Relaxed structures: BaSrFeBiO6

A uniaxial stress strained BaSrFeBiO6 along [110]. Positive strain is tensile. The atoms and the rest of the lattice relaxed, so that the only stress is the imposed one.

BaSrFeBiO6 (F-43m), spin-polarized, not the ground state, unstable to distortion according to a learned potential, relaxed in PBEsol:
{"group": "F-43m", "cell": {"a": 8.179}, "sites": [["Ba", "4d", 0.25, 0.25, 0.75], ["Bi", "4a", 0, 0, 0], ["Fe", "4b", 0, 0, 0.5], ["O", "24f", 0, 0, 0.2718], ["Sr", "4c", 0.25, 0.25, 0.25]]}

BaSrFeBiO6 (F-43m), -0.5% uniaxial strain along [110], spin-polarized, not the ground state, relaxed in PBEsol:
{"group": "Imm2", "cell": {"a": 5.754, "b": 5.821, "c": 8.197}, "sites": [["Ba", "2b", 0, 0.5, 0.7474], ["Bi", "2a", 0, 0, 0.9954], ["Fe", "2a", 0, 0, 0.4977], ["O", "2a", 0, 0, 0.2743], ["O", "2a", 0, 0, 0.7304], ["O", "8e", 0.2312, 0.2251, 0.5053], ["Sr", "2b", 0, 0.5, 0.2336]]}

BaSrFeBiO6 (F-43m), +0.5% uniaxial strain along [110], spin-polarized, not the ground state, relaxed in PBEsol:
{"group": "Imm2", "cell": {"a": 5.737, "b": 5.812, "c": 8.213}, "sites": [["Ba", "2b", 0, 0.5, 0.2528], ["Bi", "2a", 0, 0, 0.0052], ["Fe", "2a", 0, 0, 0.5026], ["O", "2a", 0, 0, 0.2692], ["O", "2a", 0, 0, 0.7256], ["O", "8e", 0.2315, 0.2248, 0.4942], ["Sr", "2b", 0, 0.5, 0.7678]]}

BaSrFeBiO6 (F-43m), +1% uniaxial strain along [110], spin-polarized, not the ground state, relaxed in PBEsol:
{"group": "Imm2", "cell": {"a": 5.719, "b": 5.841, "c": 8.217}, "sites": [["Ba", "2b", 0, 0.5, 0.2525], ["Bi", "2a", 0, 0, 0.0057], ["Fe", "2a", 0, 0, 0.5027], ["O", "2a", 0, 0, 0.2689], ["O", "2a", 0, 0, 0.725], ["O", "8e", 0.2324, 0.2238, 0.4936], ["Sr", "2b", 0, 0.5, 0.7709]]}

BaSrFeBiO6 (F-43m), +1% uniaxial strain along [110], other dimensions held, spin-polarized, not the ground state, relaxed in PBEsol:
{"group": "Imm2", "cell": {"a": 5.783, "b": 5.841, "c": 8.179}, "sites": [["Ba", "2b", 0, 0.5, 0.2523], ["Bi", "2a", 0, 0, 0.0039], ["Fe", "2a", 0, 0, 0.5017], ["O", "2a", 0, 0, 0.2701], ["O", "2a", 0, 0, 0.7256], ["O", "8e", 0.2311, 0.2253, 0.4953], ["Sr", "2b", 0, 0.5, 0.7652]]}
